Crystal record: NaLi3Cr2O8 (C2/m)

This crystal was modelled from Na2CrO4 (Cmcm) by replacing 75% of the Na by Li in an ordered pattern.

Method
Structure relaxed by PBEsol in the program VASP. Also run on that structure: the hybrid PBE0 (VASP). Relaxed separately: the machine-learned potential PET-OMAD-S.

Computing times, on virtual CPUs of a shared server
Method | k-points | One run
PBEsol (VASP) | 5×5×3 | 5.7 min on 1 CPU
PBE0 (VASP) | 3×3×2 | 13 min on 4 CPUs
PET-OMAD-S | n/a | under 1 s on 1 CPU
One run is the wall time to compute the 14-atom cell from scratch, at fixed geometry with those k-points, plus any analysis of its bands, orbitals and charges, which differs between methods.

The PBE0 k-mesh misses a band edge, which was reached by a step of 0.19 eV along the PBEsol bands. The properties listed below are for a state with no moment on Cr.

Structure
data_NaLi3Cr2O8
_symmetry_space_group_name_H-M 'C2/m'
_symmetry_Int_Tables_number 12
_cell_length_a 8.727
_cell_length_b 5.814
_cell_length_c 6.324
_cell_angle_alpha 90
_cell_angle_beta 90.3
_cell_angle_gamma 90
loop_
_atom_site_label
_atom_site_fract_x
_atom_site_fract_y
_atom_site_fract_z
O1 0.2589 0 0.5485
O2 0.7697 0 0.0265
O3 0.0235 0.2262 0.7314
Li1 0.1607 0 0.2671
Na1 0 0.5 0
Li2 0 0.5 0.5
Cr1 0.1383 0 0.7471

Na has 6 O at 2.34 to 2.36 Å; Cr has 4 O at 1.64 to 1.66 Å.

Properties
Property | Method and value
Band gap (eV) | PBEsol gives 2.50, PBE0 gives 4.67
Formation energy (eV/atom) | PBEsol gives −2.041
Volume per atom (Å³) | PBEsol gives 11.46, PET-OMAD-S gives 11.47
Bulk modulus (GPa) | PET-OMAD-S gives 49
Harmonic-mean hole mass (m_e) | PBEsol gives 2.47

In PBEsol the gap is nearly direct; the valence edge is mainly O p; the conduction edge is mainly Cr d and O p.

Stability
At 0 K, PET-OMAD-S finds no imaginary vibration in a supercell of 56 atoms.